Computed properties of Zr2AuAg (P4/mmm)

This crystal was derived from Zr2AuZn (P4/mmm) by replacing Zn by Ag.

We optimised the atoms and lattice with plane-wave PBEsol, keeping the symmetry. For comparison we relaxed it with the machine-learned potential PET-OMat-S.

Computing times, on virtual CPUs of a shared AMD EPYC server
Method | k-points | One run
PBEsol | 12×12×5 | 26 s on 1 CPU
r2SCAN | 12×12×5 | 36 s on 1 CPU
HSE06 | 10×10×4 | 50 s on 4 CPUs
HISS | 10×10×4 | 50 s on 4 CPUs
PET-OMat-S | n/a | under 1 s on 1 CPU
One run is the wall time to compute the 4-atom cell from scratch, at fixed geometry with those k-points, plus any analysis of its bands, orbitals and charges, which differs between methods.

The plasma energy is the unscreened one, from the bands' slopes on the Fermi surface, which was sampled on a fine grid of its own, and not on the k-mesh. It is not the plasmon's energy, which is shifted by transitions between bands. Among metals that have been measured, Drude fits to optical data mostly come within 10% of such values for simple and noble metals. They are up to about 40% lower for transition metals and their compounds, and lower still for strongly correlated ones. The mean over directions is a root mean square. Spin-orbit coupling can matter with Au: in tests on metals with 5d elements, it lowered the plasma energy by 5% typically and 17% at most. The resistivity is only the part that phonons cause in a perfect, ordered crystal, by the Boltzmann equation with harmonic phonons and no thermal expansion. In tests, half of 74 compounds measured 1.1 to 2 times r2SCAN's value, or 1.2 to 2.1 times PBEsol's, in part from their defects. A quarter measured more, carbides often several times as much, and a few about a third less than was computed. Spin-orbit coupling is left out, and can matter with Au: in tests with Ta, W, Re, Ir and Pt, leaving it out put the resistivity 4 to 36% low. The mean over directions is the inverse of the mean conductivity, and is near a polycrystal's value.

The crystal is tetragonal (P4/mmm). Its primitive cell in fractional coordinates:
a, b, c = 3.042, 3.042, 8.223 Å; α, β, γ = 90°, 90°, 90°
Ag 0.5 0.5 0.5
Zr 0 0 0.2459
Zr 0 0 0.7541
Au 0.5 0.5 0

Formation energy (eV/atom): PBEsol gives −0.300, PET-OMat-S gives −0.268
Volume per atom (Å³): PBEsol gives 19.02, PET-OMat-S gives 19.78
Resistivity from phonons at 300 K (mean over directions), in μΩ cm: PBEsol gives 22.6
Drude plasma energy (mean over directions), in eV: PBEsol gives 6.71

It has no band gap in PBEsol, and the states at the Fermi level are mainly Zr d. It has none in HSE06 or HISS either.

At 0 K, PBEsol finds no imaginary vibration in a supercell of 128 atoms, though r2SCAN in a DFT program finds an imaginary vibration in a supercell of 200 atoms, which may only come from too few k-points.